Relaxed structures: LiScS2

Biaxial strain was applied to LiScS2 in the (0001) plane. Positive strain is tensile. Indices refer to the conventional cell of the ordered crystal (P3m1). The atoms and the rest of the lattice relaxed, so that the only stress is the imposed one.

LiScS2 (P3m1), +0.5% biaxial strain in the (0001) plane, relaxed in PBE+D3(BJ) (GPAW):
{"group": "P3m1", "cell": {"a": 3.947, "c": 18.175}, "sites": [["Li", "1a", 0, 0, 0.0553], ["Li", "1a", 0, 0, 0.4727], ["Li", "1b", "1/3", "2/3", 0.3745], ["S", "1a", 0, 0, 0.3315], ["S", "1a", 0, 0, 0.8447], ["S", "1b", "1/3", "2/3", 0.1837], ["S", "1b", "1/3", "2/3", 0.5048], ["S", "1c", "2/3", "1/3", 0.0248], ["S", "1c", "2/3", "1/3", 0.6834], ["Sc", "1b", "1/3", "2/3", 0.6337], ["Sc", "1c", "2/3", "1/3", 0.2432], ["Sc", "1c", "2/3", "1/3", 0.8978]]}

LiScS2 (P3m1), +1.5% biaxial strain in the (0001) plane, relaxed in PBE+D3(BJ) (GPAW):
{"group": "P3m1", "cell": {"a": 3.986, "c": 17.972}, "sites": [["Li", "1a", 0, 0, 0.0536], ["Li", "1a", 0, 0, 0.4734], ["Li", "1b", "1/3", "2/3", 0.3733], ["S", "1a", 0, 0, 0.3313], ["S", "1a", 0, 0, 0.8457], ["S", "1b", "1/3", "2/3", 0.1839], ["S", "1b", "1/3", "2/3", 0.5053], ["S", "1c", "2/3", "1/3", 0.0254], ["S", "1c", "2/3", "1/3", 0.6835], ["Sc", "1b", "1/3", "2/3", 0.6354], ["Sc", "1c", "2/3", "1/3", 0.2423], ["Sc", "1c", "2/3", "1/3", 0.897]]}

LiScS2 (P3m1), +1.5% biaxial strain in the (0001) plane, other dimensions held, relaxed in PBE+D3(BJ) (GPAW):
{"group": "P3m1", "cell": {"a": 3.986, "c": 18.269}, "sites": [["Li", "1a", 0, 0, 0.0524], ["Li", "1a", 0, 0, 0.473], ["Li", "1b", "1/3", "2/3", 0.3744], ["S", "1a", 0, 0, 0.3322], ["S", "1a", 0, 0, 0.8466], ["S", "1b", "1/3", "2/3", 0.1862], ["S", "1b", "1/3", "2/3", 0.5048], ["S", "1c", "2/3", "1/3", 0.0244], ["S", "1c", "2/3", "1/3", 0.6809], ["Sc", "1b", "1/3", "2/3", 0.633], ["Sc", "1c", "2/3", "1/3", 0.2442], ["Sc", "1c", "2/3", "1/3", 0.8979]]}
